Crystal record: CuAg4Sn (C2/m)

This crystal was derived from PdAg4Sn (C2/m) by replacing Pd by Cu.

We optimised the atoms and lattice with plane-wave r2SCAN in our DFT code, keeping the symmetry. For comparison we relaxed it with the hybrid HSEsol (our DFT code), PBEsol (our DFT code) and BEEF-vdW (VASP).

Computing times, on virtual CPUs of a shared AMD EPYC server
Method | k-points | One run
r2SCAN (our DFT code) | 9×9×7 | 1.7 min on 1 CPU
PBEsol (our DFT code) | 9×9×7 | 71 s on 1 CPU
BEEF-vdW (VASP) | 9×9×7 | not given
r2SCAN+rVV10 (our DFT code) | 9×9×7 | 56 s on 1 CPU
HSEsol (our DFT code) | 7×7×6 | 59 s on 4 CPUs
One run is the wall time to compute the 6-atom cell from scratch, at fixed geometry with those k-points, plus any analysis of its bands, orbitals and charges, which differs between methods.

HSEsol tends to make a metal's bands too wide and its moments too large, so a GGA is often nearer to measurement. HSEsol is HSE06's screened hybrid on PBEsol in place of PBE. BEEF-vdW is a GGA with nonlocal correlation for dispersion forces, fitted with surface chemistry in mind. The density of states is a broadened average over interpolated bands, and can be 20% or more from the value at the Fermi level itself.

data_CuAg4Sn
_symmetry_space_group_name_H-M 'C2/m'
_symmetry_Int_Tables_number 12
_cell_length_a 9.444
_cell_length_b 4.438
_cell_length_c 5.655
_cell_angle_alpha 90
_cell_angle_beta 118.54
_cell_angle_gamma 90
loop_
_atom_site_label
_atom_site_fract_x
_atom_site_fract_y
_atom_site_fract_z
Cu1 0 0 0
Ag1 0.3176 0 0.1719
Ag2 0.6491 0 0.2965
Sn1 0 0 0.5

Property | Method and value
Formation energy (eV/atom) | r2SCAN gives 0.082, PBEsol gives 0.029, BEEF-vdW gives 0.053
Volume per atom (Å³) | r2SCAN gives 17.35, HSEsol gives 16.88, PBEsol gives 16.80, BEEF-vdW gives 18.64
Bulk modulus (GPa) | PBEsol gives 109
Density of states at E_F (states/eV per atom) | r2SCAN gives 0.26, HSEsol gives 0.20, PBEsol gives 0.27, BEEF-vdW gives 0.28
Shear modulus (GPa) | PBEsol gives 20
Debye temperature from elasticity (K) | PBEsol gives 185
Highest phonon at Γ (cm⁻¹) | r2SCAN gives 169, PBEsol gives 181

It has no band gap in r2SCAN. It has none in HSEsol either. The machine-learned potential MACE-MPA-0 has no result, as it relaxes the crystal to another structure.

At 0 K, r2SCAN finds no imaginary vibration at the zone centre. In r2SCAN it is unstable against its elements.